CaMg2Ni2 (I4/mmm)

CaMg2Ni2 was built from CaMg2Au2 (I4/mmm) by replacing Au by Ni.

Method
We optimised the atoms and lattice with plane-wave r2SCAN in our DFT code, keeping the symmetry. For comparison we relaxed it with the hybrid HSE06 (our DFT code).

Computing times, on virtual CPUs of a shared AMD EPYC server
Method | k-points | One run
r2SCAN (our DFT code) | 9×9×9 | 38 s on 1 CPU
SCAN (VASP) | 9×9×9 | not given
rMS-RPBEl (VASP) | 9×9×9 | not given
HSE06 (our DFT code) | 7×7×7 | 66 s on 4 CPUs
One run is the wall time to compute the 5-atom cell from scratch, at fixed geometry with those k-points, plus any analysis of its bands, orbitals and charges, which differs between methods.

The properties listed below are for a state with no moment on Ni. The plasma energy is the unscreened one, from the bands' slopes on the Fermi surface, which was sampled on a fine grid of its own, and not on the k-mesh. It is not the plasmon's energy, which is shifted by transitions between bands. Among metals that have been measured, Drude fits to optical data mostly come within 10% of such values for simple and noble metals. They are up to about 40% lower for transition metals and their compounds, and lower still for strongly correlated ones. The mean over directions is a root mean square. The resistivity is only the part that phonons cause in a perfect, ordered crystal, by the Boltzmann equation with harmonic phonons and no thermal expansion. In tests, half of 74 compounds measured 1.1 to 2 times r2SCAN's value, or 1.2 to 2.1 times PBEsol's, in part from their defects. A quarter measured more, carbides often several times as much, and a few about a third less than was computed. The mean over directions is the inverse of the mean conductivity, and is near a polycrystal's value. HSE06 tends to make a metal's bands too wide and its moments too large, so a GGA is often nearer to measurement.

Structure
Tetragonal, I4/mmm (No. 139), with a = 4.158 Å, c = 10.931 Å
Mg 4d (0, 1/2, 1/4)
Ca 2a (0, 0, 0)
Ni 4e (0, 0, 0.3977)

Properties
Property | Method and value
Formation energy (eV/atom) | r2SCAN gives −0.036, HSE06 gives −0.070
Volume per atom (Å³) | r2SCAN gives 18.90, HSE06 gives 19.03
Resistivity from phonons at 300 K (mean over directions), in μΩ cm | r2SCAN gives 11.39
Drude plasma energy (mean over directions), in eV | r2SCAN gives 4.59

It has no band gap in r2SCAN. It has none in HSE06 either. Local-orbital vdW-DF2 in the program SIESTA disagrees on the formation energy, giving −0.295 eV/atom.

Stability
At 0 K, r2SCAN finds no imaginary vibration in a supercell of 135 atoms.